Relaxed structures: Sr2TiO4

A uniaxial stress strained Sr2TiO4 along [001]. Positive strain is tensile. The atoms and the rest of the lattice relaxed, so that the only stress is the imposed one.

Sr2TiO4 (I4/mmm), -0.5% uniaxial strain along [001], relaxed in PBEsol (VASP):
{"group": "I4/mmm", "cell": {"a": 3.881, "c": 12.459}, "sites": [["O", "4c", 0, 0.5, 0], ["O", "4e", 0, 0, 0.1587], ["Sr", "4e", 0, 0, 0.355], ["Ti", "2a", 0, 0, 0]]}

Sr2TiO4 (I4/mmm), -1% uniaxial strain along [001], relaxed in PBEsol (VASP):
{"group": "I4/mmm", "cell": {"a": 3.886, "c": 12.396}, "sites": [["O", "4c", 0, 0.5, 0], ["O", "4e", 0, 0, 0.159], ["Sr", "4e", 0, 0, 0.3551], ["Ti", "2a", 0, 0, 0]]}

Sr2TiO4 (I4/mmm), -1.5% uniaxial strain along [001], relaxed in PBEsol (VASP):
{"group": "I4/mmm", "cell": {"a": 3.891, "c": 12.333}, "sites": [["O", "4c", 0, 0.5, 0], ["O", "4e", 0, 0, 0.1593], ["Sr", "4e", 0, 0, 0.3553], ["Ti", "2a", 0, 0, 0]]}

Sr2TiO4 (I4/mmm), -1.5% uniaxial strain along [001], other dimensions held, relaxed in PBEsol (VASP):
{"group": "I4/mmm", "cell": {"a": 3.876, "c": 12.333}, "sites": [["O", "4c", 0, 0.5, 0], ["O", "4e", 0, 0, 0.1594], ["Sr", "4e", 0, 0, 0.3551], ["Ti", "2a", 0, 0, 0]]}
